Relaxed structures: HfC

In HfC, one Hf atom in 16 (5-fold site) was replaced by Sb or Bi. All runs used one cell of 32 atoms, in which the atoms and the lattice relaxed.

HfC (P63mc), relaxed in PBEsol (VASP):
{"group": "P6_3mc", "cell": {"a": 3.755, "c": 9.25}, "sites": [["C", "2a", 0, 0, 0.4604], ["C", "2b", "1/3", "2/3", 0.2107], ["Hf", "2a", 0, 0, 0.2279], ["Hf", "2b", "1/3", "2/3", 0.477]]}

Sb substituting for Hf (5-fold site) in HfC (P63mc), 1 in 16, relaxed in PBEsol (VASP):
{"group": "P3m1", "cell": {"a": 7.228, "c": 10.885}, "sites": [["C", "1a", 0, 0, 0.0016], ["C", "1a", 0, 0, 0.4846], ["C", "1b", "1/3", "2/3", 0.7483], ["C", "1c", "2/3", "1/3", 0.2483], ["C", "3d", 0.168, 0.336, 0.2483], ["C", "3d", 0.3271, 0.1636, 0.7469], ["C", "3d", 0.5002, 0.0004, 0.4942], ["C", "3d", 0.501, 0.002, 0.9905], ["Hf", "1a", 0, 0, 0.1979], ["Hf", "1b", "1/3", "2/3", 0.9432], ["Hf", "1c", "2/3", "1/3", 0.4443], ["Hf", "3d", 0.0016, 0.5008, 0.6932], ["Hf", "3d", 0.1692, 0.3384, 0.4418], ["Hf", "3d", 0.3293, 0.1647, 0.9447], ["Hf", "3d", 0.5004, 0.0007, 0.1923], ["Sb", "1a", 0, 0, 0.6842]]}

Bi substituting for Hf (5-fold site) in HfC (P63mc), 1 in 16, spin-polarized, relaxed in PBEsol (VASP):
{"group": "P3m1", "cell": {"a": 7.279, "c": 10.854}, "sites": [["Bi", "1a", 0, 0, 0.6835], ["C", "1a", 0, 0, 0.0011], ["C", "1a", 0, 0, 0.4614], ["C", "1b", "1/3", "2/3", 0.7507], ["C", "1c", "2/3", "1/3", 0.2484], ["C", "3d", 0.169, 0.3379, 0.2461], ["C", "3d", 0.3453, 0.1726, 0.7501], ["C", "3d", 0.5004, 0.0009, 0.9929], ["C", "3d", 0.5005, 0.001, 0.4929], ["Hf", "1a", 0, 0, 0.2022], ["Hf", "1b", "1/3", "2/3", 0.9461], ["Hf", "1c", "2/3", "1/3", 0.4448], ["Hf", "3d", 0.002, 0.501, 0.6941], ["Hf", "3d", 0.17, 0.3399, 0.4399], ["Hf", "3d", 0.332, 0.166, 0.9468], ["Hf", "3d", 0.5005, 0.0009, 0.1938]]}
